Relaxed structures: Li2BiSbO6

Hydrostatic pressure was applied to Li2BiSbO6. The atoms and the lattice relaxed at each pressure.

Li2BiSbO6 (P4/m), at 3 GPa, relaxed in PBE (VASP):
{"group": "P4/m", "cell": {"a": 5.49, "c": 4.031}, "sites": [["Bi", "1a", 0, 0, 0], ["Li", "2f", 0, 0.5, 0.5], ["O", "1b", 0, 0, 0.5], ["O", "1d", 0.5, 0.5, 0.5], ["O", "4j", 0.1719, 0.3454, 0], ["Sb", "1c", 0.5, 0.5, 0]]}

Li2BiSbO6 (P4/m), at 6 GPa, relaxed in PBE (VASP):
{"group": "P4/m", "cell": {"a": 5.447, "c": 4.007}, "sites": [["Bi", "1a", 0, 0, 0], ["Li", "2f", 0, 0.5, 0.5], ["O", "1b", 0, 0, 0.5], ["O", "1d", 0.5, 0.5, 0.5], ["O", "4j", 0.1704, 0.3464, 0], ["Sb", "1c", 0.5, 0.5, 0]]}

Li2BiSbO6 (P4/m), at 9 GPa, relaxed in PBE (VASP):
{"group": "P4/m", "cell": {"a": 5.409, "c": 3.985}, "sites": [["Bi", "1a", 0, 0, 0], ["Li", "2f", 0, 0.5, 0.5], ["O", "1b", 0, 0, 0.5], ["O", "1d", 0.5, 0.5, 0.5], ["O", "4j", 0.1691, 0.3474, 0], ["Sb", "1c", 0.5, 0.5, 0]]}

Li2BiSbO6 (P4/m), at 12 GPa, relaxed in PBE (VASP):
{"group": "P4/m", "cell": {"a": 5.374, "c": 3.965}, "sites": [["Bi", "1a", 0, 0, 0], ["Li", "2f", 0, 0.5, 0.5], ["O", "1b", 0, 0, 0.5], ["O", "1d", 0.5, 0.5, 0.5], ["O", "4j", 0.1679, 0.3482, 0], ["Sb", "1c", 0.5, 0.5, 0]]}
